Relaxed structures: SrCaTe4

A uniaxial stress strained SrCaTe4 along [110]. Positive strain is tensile. The atoms and the rest of the lattice relaxed, so that the only stress is the imposed one.

SrCaTe4 (P4/nbm), relaxed in HSE06 (VASP):
{"group": "P4/nbm", "origin": 2, "cell": {"a": 6.942, "c": 8.239}, "sites": [["Ca", "2b", 0.25, 0.25, 0.5], ["Sr", "2a", 0.25, 0.25, 0], ["Te", "8m", 0.1089, 0.6089, 0.2615]]}

SrCaTe4 (P4/nbm), relaxed in PBEsol (VASP):
{"group": "P4/nbm", "origin": 2, "cell": {"a": 6.837, "c": 8.139}, "sites": [["Ca", "2b", 0.25, 0.25, 0.5], ["Sr", "2a", 0.25, 0.25, 0], ["Te", "8m", 0.1049, 0.6049, 0.2623]]}

SrCaTe4 (P4/nbm), relaxed in vdW-DF3-opt1 (Quantum ESPRESSO):
{"group": "P4/nbm", "origin": 2, "cell": {"a": 6.872, "c": 8.119}, "sites": [["Ca", "2b", 0.25, 0.25, 0.5], ["Sr", "2a", 0.25, 0.25, 0], ["Te", "8m", 0.1045, 0.6045, 0.2619]]}

SrCaTe4 (P4/nbm), -0.8% uniaxial strain along [110], relaxed in HSE06 (VASP):
{"group": "Cmme", "cell": {"a": 9.739, "b": 9.819, "c": 8.256}, "sites": [["Ca", "4b", 0.25, 0, 0.5], ["Sr", "4a", 0.25, 0, 0], ["Te", "8m", 0, 0.1088, 0.2617], ["Te", "8n", 0.142, 0.25, 0.7386]]}

SrCaTe4 (P4/nbm), -0.8% uniaxial strain along [110], relaxed in PBEsol (VASP):
{"group": "Cmme", "cell": {"a": 9.592, "b": 9.677, "c": 8.161}, "sites": [["Ca", "4b", 0.25, 0, 0.5], ["Sr", "4a", 0.25, 0, 0], ["Te", "8m", 0, 0.1047, 0.2625], ["Te", "8n", 0.1459, 0.25, 0.7378]]}

SrCaTe4 (P4/nbm), -0.8% uniaxial strain along [110], relaxed in r2SCAN (VASP):
{"group": "Cmme", "cell": {"a": 9.785, "b": 9.865, "c": 8.266}, "sites": [["Ca", "4b", 0.25, 0, 0.5], ["Sr", "4a", 0.25, 0, 0], ["Te", "8m", 0, 0.1081, 0.2615], ["Te", "8n", 0.1427, 0.25, 0.7388]]}

SrCaTe4 (P4/nbm), +0.8% uniaxial strain along [110], relaxed in HSE06 (VASP):
{"group": "Cmme", "cell": {"a": 9.817, "b": 9.896, "c": 8.22}, "sites": [["Ca", "4b", 0.25, 0, 0.5], ["Sr", "4a", 0.25, 0, 0], ["Te", "8m", 0, 0.1098, 0.2616], ["Te", "8n", 0.1411, 0.25, 0.7387]]}

SrCaTe4 (P4/nbm), +0.8% uniaxial strain along [110], relaxed in PBEsol (VASP):
{"group": "Cmme", "cell": {"a": 9.662, "b": 9.747, "c": 8.119}, "sites": [["Ca", "4b", 0.25, 0, 0.5], ["Sr", "4a", 0.25, 0, 0], ["Te", "8m", 0, 0.1057, 0.2624], ["Te", "8n", 0.145, 0.25, 0.7379]]}

SrCaTe4 (P4/nbm), +0.8% uniaxial strain along [110], relaxed in r2SCAN (VASP):
{"group": "Cmme", "cell": {"a": 9.862, "b": 9.943, "c": 8.229}, "sites": [["Ca", "4b", 0.25, 0, 0.5], ["Sr", "4a", 0.25, 0, 0], ["Te", "8m", 0, 0.1091, 0.2614], ["Te", "8n", 0.1418, 0.25, 0.739]]}

SrCaTe4 (P4/nbm), +1.6% uniaxial strain along [110], relaxed in HSE06 (VASP):
{"group": "Cmme", "cell": {"a": 9.816, "b": 9.975, "c": 8.202}, "sites": [["Ca", "4b", 0.25, 0, 0.5], ["Sr", "4a", 0.25, 0, 0], ["Te", "8m", 0, 0.1107, 0.2617], ["Te", "8n", 0.1411, 0.25, 0.7389]]}

SrCaTe4 (P4/nbm), +1.6% uniaxial strain along [110], relaxed in PBEsol (VASP):
{"group": "Cmme", "cell": {"a": 9.66, "b": 9.824, "c": 8.096}, "sites": [["Ca", "4b", 0.25, 0, 0.5], ["Sr", "4a", 0.25, 0, 0], ["Te", "8m", 0, 0.1067, 0.2624], ["Te", "8n", 0.1449, 0.25, 0.7381]]}

SrCaTe4 (P4/nbm), +1.6% uniaxial strain along [110], relaxed in r2SCAN (VASP):
{"group": "Cmme", "cell": {"a": 9.861, "b": 10.022, "c": 8.211}, "sites": [["Ca", "4b", 0.25, 0, 0.5], ["Sr", "4a", 0.25, 0, 0], ["Te", "8m", 0, 0.1099, 0.2615], ["Te", "8n", 0.1417, 0.25, 0.7392]]}

SrCaTe4 (P4/nbm), +1.6% uniaxial strain along [110], relaxed in vdW-DF3-opt1 (Quantum ESPRESSO):
{"group": "Cmme", "cell": {"a": 9.71, "b": 9.873, "c": 8.079}, "sites": [["Ca", "4b", 0.25, 0, 0.5], ["Sr", "4a", 0.25, 0, 0], ["Te", "8m", 0, 0.1062, 0.2621], ["Te", "8n", 0.1454, 0.25, 0.7385]]}

SrCaTe4 (P4/nbm), +1.6% uniaxial strain along [110], other dimensions held, relaxed in HSE06 (VASP):
{"group": "Cmme", "cell": {"a": 9.818, "b": 9.975, "c": 8.239}, "sites": [["Ca", "4b", 0.25, 0, 0.5], ["Sr", "4a", 0.25, 0, 0], ["Te", "8m", 0, 0.1106, 0.2617], ["Te", "8n", 0.1411, 0.25, 0.7389]]}

SrCaTe4 (P4/nbm), +1.6% uniaxial strain along [110], other dimensions held, relaxed in PBEsol (VASP):
{"group": "Cmme", "cell": {"a": 9.67, "b": 9.824, "c": 8.139}, "sites": [["Ca", "4b", 0.25, 0, 0.5], ["Sr", "4a", 0.25, 0, 0], ["Te", "8m", 0, 0.1066, 0.2624], ["Te", "8n", 0.1449, 0.25, 0.738]]}

SrCaTe4 (P4/nbm), +1.6% uniaxial strain along [110], other dimensions held, relaxed in r2SCAN (VASP):
{"group": "Cmme", "cell": {"a": 9.864, "b": 10.022, "c": 8.246}, "sites": [["Ca", "4b", 0.25, 0, 0.5], ["Sr", "4a", 0.25, 0, 0], ["Te", "8m", 0, 0.1098, 0.2615], ["Te", "8n", 0.1418, 0.25, 0.7392]]}
